Relaxed structures: Na4Cl3Br

The amount of Mg in strained Na4Cl3Br was varied, by putting it in place of one Na atom (site 1 of 3) in cells of 32, 16 and 8 atoms. In each cell the atoms and the lattice normal to the strained plane relaxed.

Na4Cl3Br (Immm), under -0.75% of biaxial strain in the (100) plane, relaxed in PBE (Quantum ESPRESSO):
{"group": "Immm", "cell": {"a": 5.738, "b": 5.834, "c": 11.448}, "sites": [["Br", "2a", 0, 0, 0], ["Cl", "2c", 0, 0, 0.5], ["Cl", "4j", 0, 0.5, 0.2499], ["Na", "2b", 0, 0.5, 0.5], ["Na", "2d", 0, 0.5, 0], ["Na", "4i", 0, 0, 0.2576]]}

Mg substituting for Na (site 1 of 3) in Na4Cl3Br (Immm), under -0.75% of biaxial strain in the (100) plane, 6.25% Mg, relaxed in PBE (Quantum ESPRESSO):
32
Lattice="5.738 0 5.8857 5.738 0 -5.8857 -5.738 11.4481 0" pbc="T T T"
Cl 2.869 0.001 -2.943
Na 5.738 0.026 -2.945
Na 2.869 2.778 -2.943
Cl 5.738 2.863 -2.95
Br 2.869 5.73 -2.943
Na 5.738 5.7 -2.921
Na 2.869 8.679 -2.943
Cl 0 8.577 -2.681
Na 2.866 0.031 0
Na 8.61 0.031 0
Na 0 2.942 0
Cl 2.863 2.867 0
Na 5.738 2.942 0
Cl 8.613 2.867 0
Na 2.886 5.699 0
Cl 5.738 5.738 0
Na 8.59 5.699 0
Cl 0 5.881 0
Mg 0 8.485 0
Na 5.738 8.485 0
Cl -2.662 8.576 0
Cl 2.662 8.576 0
Br 0 11.355 0
Br 5.738 11.397 0
Cl 0 8.577 2.681
Cl 2.869 0.001 2.943
Na 5.738 0.026 2.945
Na 2.869 2.778 2.943
Cl 5.738 2.863 2.95
Br 2.869 5.73 2.943
Na 5.738 5.7 2.921
Na 2.869 8.679 2.943

Mg substituting for Na (site 1 of 3) in Na4Cl3Br (Immm), under -0.75% of biaxial strain in the (100) plane, 12.5% Mg, relaxed in PBE (Quantum ESPRESSO):
16
Lattice="-2.8685 -5.7241 -2.955 -2.8685 5.7241 -2.955 5.739 0 -5.9119" pbc="T T T"
Na -0.014 -0.006 -8.863
Cl 0.081 2.856 -8.865
Cl 2.871 2.861 -5.976
Na 0.001 -2.952 -5.911
Na -2.866 0.005 -5.936
Br 0.001 -0.013 -5.911
Na 2.868 0.005 -5.885
Na 0.001 2.942 -5.911
Cl -2.869 2.861 -5.846
Na -2.869 -2.769 -2.955
Na 0.016 -0.006 -2.958
Cl 2.869 0.001 -2.956
Cl -2.869 0.088 -2.955
Mg -2.869 2.757 -2.955
Cl -0.079 2.856 -2.957
Br -2.869 5.685 -2.955

Mg substituting for Na (site 1 of 3) in Na4Cl3Br (Immm), under -0.75% of biaxial strain in the (100) plane, 25% Mg, spin-polarized, relaxed in PBE (Quantum ESPRESSO):
8
Lattice="-5.738 0 0.0382 0.0397 0.0385 -6.0597 2.8889 -5.7048 -3.012" pbc="T T T"
Mg 0.119 -2.959 -5.95
Cl -2.985 -2.849 -6.044
Na -2.793 0.036 -5.988
Cl 0.056 -2.846 -3.394
Br -2.815 -5.674 -2.966
Na -5.667 -0.003 -2.978
Cl -2.801 -0.007 -2.963
Na -2.792 -2.773 -2.915
